Relaxed structures: InAs

In InAs, one In atom in 18 was replaced by Ti or Bi. All runs used one cell of 36 atoms, in which the atoms and the lattice relaxed.

Ti substituting for In in InAs (P63mc), 1 in 18, spin-polarized, relaxed in r2SCAN:
{"group": "R3m", "cell": {"a": 12.916, "c": 21.218}, "sites": [["As", "3a", 0, 0, 0.3191], ["As", "3a", 0, 0, 0.6528], ["As", "3a", 0, 0, 0.9931], ["As", "9b", 0.1067, 0.2135, 0.1504], ["As", "9b", 0.1108, 0.2216, 0.8204], ["As", "9b", 0.1109, 0.2219, 0.4862], ["As", "18c", 0.0002, 0.3339, 0.9858], ["In", "3a", 0, 0, 0.4437], ["In", "3a", 0, 0, 0.7773], ["In", "9b", 0.1104, 0.2207, 0.9454], ["In", "9b", 0.1108, 0.2216, 0.2762], ["In", "9b", 0.1111, 0.2222, 0.6111], ["In", "18c", 0, 0.3337, 0.4442], ["Ti", "3a", 0, 0, 0.1122]]}

Ti substituting for In in InAs (P63mc), 1 in 18, spin-polarized, relaxed in PBEsol:
{"group": "R3m", "cell": {"a": 12.865, "c": 21.118}, "sites": [["As", "3a", 0, 0, 0.3276], ["As", "3a", 0, 0, 0.6521], ["As", "3a", 0, 0, 0.986], ["As", "9b", 0.1063, 0.2126, 0.4832], ["As", "9b", 0.1108, 0.2215, 0.1539], ["As", "9b", 0.1109, 0.2218, 0.8196], ["As", "18c", 0.0003, 0.334, 0.3191], ["In", "3a", 0, 0, 0.1106], ["In", "3a", 0, 0, 0.7768], ["In", "9b", 0.1102, 0.2203, 0.279], ["In", "9b", 0.1108, 0.2216, 0.6092], ["In", "9b", 0.111, 0.5555, 0.6112], ["In", "18c", 0.0002, 0.3338, 0.7776], ["Ti", "3a", 0, 0, 0.446]]}

Bi substituting for In in InAs (P63mc), 1 in 18, spin-polarized, relaxed in r2SCAN:
{"group": "R3m", "cell": {"a": 13.009, "c": 21.358}, "sites": [["As", "3a", 0, 0, 0.3106], ["As", "3a", 0, 0, 0.6523], ["As", "3a", 0, 0, 0.9862], ["As", "9b", 0.0971, 0.5486, 0.1565], ["As", "9b", 0.1103, 0.5552, 0.8183], ["As", "9b", 0.1109, 0.2219, 0.8194], ["As", "18c", 0.0015, 0.3342, 0.9864], ["Bi", "3a", 0, 0, 0.4446], ["In", "3a", 0, 0, 0.1111], ["In", "3a", 0, 0, 0.7772], ["In", "9b", 0.1085, 0.5542, 0.9425], ["In", "9b", 0.1089, 0.5544, 0.2804], ["In", "9b", 0.1109, 0.2218, 0.9441], ["In", "18c", 0.0019, 0.3334, 0.7773]]}

Bi substituting for In in InAs (P63mc), 1 in 18, spin-polarized, relaxed in PBEsol:
{"group": "R3m", "cell": {"a": 12.975, "c": 21.222}, "sites": [["As", "3a", 0, 0, 0.3184], ["As", "3a", 0, 0, 0.653], ["As", "3a", 0, 0, 0.9778], ["As", "9b", 0.0967, 0.5484, 0.8225], ["As", "9b", 0.1107, 0.5553, 0.4855], ["As", "9b", 0.1108, 0.2215, 0.4858], ["As", "18c", 0.0013, 0.3336, 0.6528], ["Bi", "3a", 0, 0, 0.1117], ["In", "3a", 0, 0, 0.4434], ["In", "3a", 0, 0, 0.7782], ["In", "9b", 0.1081, 0.554, 0.6101], ["In", "9b", 0.109, 0.5545, 0.9469], ["In", "9b", 0.1107, 0.2213, 0.6107], ["In", "18c", 0.0026, 0.3339, 0.444]]}
